RuSbBr6 (P-31m)

RuSbBr6 was built from RuIrBr6 (P-31m; itself made from RuBr3 by substitution) by replacing Ir by Sb.

Structure relaxed by PBE+D3(BJ) in the program VASP. Also run on that structure: LDA (GPAW).

Computing times, on virtual CPUs of a shared server
Method | k-points | One run
PBE+D3(BJ) (VASP) | 7×7×7 | not given
LDA (GPAW) | 7×7×7 | 3 min on 6 CPUs
One run is the wall time to compute the 8-atom cell from scratch, at fixed geometry with those k-points, plus any analysis of its bands, orbitals and charges, which differs between methods.

The density of states is a broadened average over interpolated bands, and can be 20% or more from the value at the Fermi level itself. PBE+D3(BJ) often misses the gap of magnetic compounds like this one. The formation energy's elemental references include the Br2 molecule. The spins were started parallel, and another order may lie lower. A review of the runs doubts the spin moment per atom and density of states from LDA (GPAW), as the smearing may have much effect on the result.

The crystal is trigonal (P-31m). Its primitive cell in extended XYZ format, in Å:
8
Lattice="6.4866 0 0 -3.2433 5.6175 0 0 0 6.7609" pbc="T T T"
Br -1.024 1.774 1.466
Br 4.438 0 5.295
Br -2.219 3.843 5.295
Br 2.049 0 1.466
Br 2.219 3.843 1.466
Br 1.024 1.774 5.295
Ru 0 0 0
Sb 0 0 3.38

Method | Formation energy (eV/atom) | Spin moment per atom (μB) | Volume per atom (Å³) | Density of states at E_F (states/eV per atom)
PBE+D3(BJ) | −0.607 | 0.12 | 30.79 | 0.75
LDA | n/a | 0.05 | n/a | 0.87

It has no band gap in PBE+D3(BJ), and the states at the Fermi level are mainly Ru d and Br p.